Relaxed structures: MgSc5Ir4

Films of MgSc5Ir4 were cut with (110) or (101) faces. Each has the bulk's composition, and bare surfaces. Indices refer to the conventional cell of the ordered crystal (P4/mmm). The in-plane lattice was held at the bulk's, and all atoms relaxed.

MgSc5Ir4 (P4/mmm), relaxed in PBEsol:
{"group": "P4/mmm", "cell": {"a": 3.131, "c": 18.279}, "sites": [["Ir", "2h", 0.5, 0.5, 0.0902], ["Ir", "2h", 0.5, 0.5, 0.2726], ["Mg", "1d", 0.5, 0.5, 0.5], ["Sc", "1a", 0, 0, 0], ["Sc", "2g", 0, 0, 0.1791], ["Sc", "2g", 0, 0, 0.3593]]}

The (110) surface of MgSc5Ir4 (P4/mmm), 8.9 Å film, relaxed in r2SCAN:
40
Lattice="18.4399 0 0 0 4.4622 0 0 0 19.642" pbc="T T F"
Sc 0 2.231 6.301
Sc 3.192 2.231 6.307
Sc 15.247 2.231 6.307
Sc 6.336 2.231 6.385
Sc 12.104 2.231 6.385
Ir 1.609 0 6.549
Ir 16.831 0 6.549
Ir 4.886 0 6.613
Ir 13.554 0 6.613
Mg 9.22 0 6.688
Sc 0 0 8.672
Sc 3.205 0 8.675
Sc 6.464 0 8.683
Sc 11.976 0 8.683
Sc 15.235 0 8.675
Ir 1.614 2.231 8.655
Ir 4.908 2.231 8.688
Ir 13.532 2.231 8.688
Ir 16.826 2.231 8.655
Mg 9.22 2.231 8.755
Mg 9.22 0 10.887
Ir 1.614 0 10.987
Ir 4.908 0 10.954
Ir 13.532 0 10.954
Ir 16.826 0 10.987
Sc 0 2.231 10.97
Sc 3.205 2.231 10.967
Sc 6.464 2.231 10.959
Sc 11.976 2.231 10.959
Sc 15.235 2.231 10.967
Ir 4.886 2.231 13.029
Mg 9.22 2.231 12.954
Ir 13.554 2.231 13.029
Ir 1.609 2.231 13.093
Ir 16.831 2.231 13.093
Sc 0 0 13.341
Sc 3.192 0 13.335
Sc 6.336 0 13.257
Sc 12.104 0 13.257
Sc 15.247 0 13.335

The (110) surface of MgSc5Ir4 (P4/mmm), 8.9 Å film, relaxed in PBEsol:
40
Lattice="18.2791 0 0 0 4.428 0 0 0 19.642" pbc="T T F"
Sc 0 2.214 6.327
Sc 3.173 2.214 6.335
Sc 15.106 2.214 6.335
Sc 6.294 2.214 6.404
Sc 11.985 2.214 6.404
Ir 1.6 0 6.579
Ir 4.853 0 6.641
Ir 13.427 0 6.641
Ir 16.68 0 6.579
Mg 9.14 0 6.658
Sc 0 0 8.685
Sc 3.189 0 8.689
Sc 6.437 0 8.688
Sc 11.842 0 8.688
Sc 15.091 0 8.689
Ir 1.605 2.214 8.661
Ir 4.882 2.214 8.697
Mg 9.14 2.214 8.744
Ir 13.397 2.214 8.697
Ir 16.674 2.214 8.661
Ir 4.882 0 10.945
Mg 9.14 0 10.898
Ir 13.397 0 10.945
Ir 1.605 0 10.981
Ir 16.674 0 10.981
Sc 0 2.214 10.957
Sc 3.189 2.214 10.953
Sc 6.437 2.214 10.954
Sc 11.842 2.214 10.954
Sc 15.091 2.214 10.953
Ir 4.853 2.214 13.001
Mg 9.14 2.214 12.984
Ir 13.427 2.214 13.001
Ir 1.6 2.214 13.063
Ir 16.68 2.214 13.063
Sc 6.294 0 13.238
Sc 11.985 0 13.238
Sc 0 0 13.315
Sc 3.173 0 13.307
Sc 15.106 0 13.307

The (101) surface of MgSc5Ir4 (P4/mmm), 12.3 Å film, relaxed in r2SCAN:
40
Lattice="18.7079 0 0 0 3.1552 0 0 0 24.7879" pbc="T T F"
Ir 1.296 1.578 6.636
Sc 11.632 0 6.819
Sc 14.843 0 7.244
Ir 4.759 1.578 7.36
Sc 18.191 0 7.568
Mg 8.842 1.578 7.746
Sc 2.75 0 8.163
Ir 12.982 1.578 8.444
Sc 6.079 0 8.831
Ir 16.223 1.578 8.888
Ir 0.761 1.578 9.493
Sc 11.158 0 9.829
Ir 4.129 1.578 10.152
Sc 14.421 0 10.363
Sc 17.623 0 10.779
Mg 8.299 1.578 10.875
Sc 2.149 0 11.283
Ir 12.489 1.578 11.606
Sc 5.41 0 11.903
Ir 15.775 1.578 12.164
Ir 0.267 1.578 12.624
Sc 10.631 0 12.885
Ir 3.552 1.578 13.182
Sc 13.893 0 13.504
Mg 7.742 1.578 13.913
Sc 17.126 0 14.009
Sc 1.621 0 14.425
Ir 11.912 1.578 14.635
Sc 4.883 0 14.958
Ir 15.281 1.578 15.295
Ir 18.527 1.578 15.9
Sc 9.963 0 15.957
Ir 3.06 1.578 16.344
Sc 13.292 0 16.625
Mg 7.2 1.578 17.042
Sc 16.558 0 17.22
Ir 11.283 1.578 17.428
Sc 1.198 0 17.544
Sc 4.41 0 17.969
Ir 14.746 1.578 18.152

The (101) surface of MgSc5Ir4 (P4/mmm), 12.3 Å film, relaxed in PBEsol:
40
Lattice="18.5453 0 0 0 3.1311 0 0 0 24.7879" pbc="T T F"
Ir 1.328 1.566 6.691
Sc 11.552 0 6.842
Sc 14.73 0 7.262
Ir 4.749 1.566 7.426
Sc 18.054 0 7.59
Mg 8.763 1.566 7.75
Sc 2.752 0 8.22
Ir 12.879 1.566 8.467
Sc 6.063 0 8.886
Ir 16.093 1.566 8.908
Ir 0.763 1.566 9.522
Sc 11.047 0 9.818
Ir 4.114 1.566 10.197
Sc 14.298 0 10.363
Sc 17.475 0 10.787
Mg 8.232 1.566 10.888
Sc 2.14 0 11.307
Ir 12.376 1.566 11.589
Sc 5.383 0 11.935
Ir 15.638 1.566 12.162
Ir 0.264 1.566 12.626
Sc 10.519 0 12.853
Ir 3.526 1.566 13.199
Sc 13.762 0 13.481
Mg 7.67 1.566 13.9
Sc 16.973 0 14.001
Sc 1.605 0 14.425
Ir 11.789 1.566 14.59
Sc 4.855 0 14.97
Ir 15.139 1.566 15.266
Sc 9.839 0 15.902
Ir 18.354 1.566 15.879
Ir 3.023 1.566 16.321
Sc 13.15 0 16.568
Mg 7.139 1.566 17.038
Sc 16.393 0 17.198
Ir 11.153 1.566 17.362
Sc 1.172 0 17.526
Sc 4.35 0 17.946
Ir 14.574 1.566 18.096
